Orthorhombic HfZrSn2As2 from first principles

This crystal was built from HfZrGe2As2 (P4mm) by replacing Ge by Sn, then rearranging the Zr and Hf atoms into a pattern of space group Ima2.

The geometry is from r2SCAN (VASP, 450 eV cutoff) under symmetry constraints. Values from PBEsol (VASP) and the machine-learned potential SevenNet-l3i5 follow a separate relaxation.

Computing times, on virtual CPUs of a shared Intel Xeon server
Method | k-points | One run
r2SCAN (VASP) | 4×4×4 | 7.4 min on 16 CPUs
PBEsol (VASP) | 4×4×4 | 4.2 min on 16 CPUs
SevenNet-l3i5 | n/a | 1.3 s on 1 CPU
One run is the wall time to compute the 24-atom cell from scratch, at fixed geometry with those k-points, plus any analysis of its bands, orbitals and charges, which differs between methods.

The density of states is a broadened average over interpolated bands, and can be 20% or more from the value at the Fermi level itself. The k-mesh alone can make changes of about 3% in the density of states, so its trend here is hardly resolved.

The crystal is orthorhombic, Ima2 (No. 46), with a = 7.821 Å, b = 7.825 Å, c = 16.927 Å. Its sites are Sn 8c (0.500, 0.250, 0.3846), 4b (3/4, 0.000, 0.3838), 4b (1/4, 0.500, 0.3851); As 4b (1/4, 0.247, 0.0719), 4b (3/4, 0.247, 0.0744), 4a (0, 0, 0.6970), 4a (0, 0, 0.1946); Zr 4a (0, 0, 0.5302), 4b (1/4, 0.251, 0.2393); Hf 4a (0, 0, 0.0311), 4b (1/4, 0.749, 0.2375).

At 0 K, SevenNet-l3i5 finds no imaginary vibration at the zone centre.

Property | Method and value
Formation energy (eV/atom) | r2SCAN gives −0.559, PBEsol gives −0.553, SevenNet-l3i5 gives −0.614
Volume per atom (Å³) | r2SCAN gives 21.58, PBEsol gives 20.99, SevenNet-l3i5 gives 21.05
Bulk modulus (GPa) | SevenNet-l3i5 gives 111
Density of states within 0.4 eV of E_F (states/eV per atom) | r2SCAN gives 0.41, PBEsol gives 0.43

It has no band gap in r2SCAN, and the states at the Fermi level are mainly As p, Zr d and Sn p.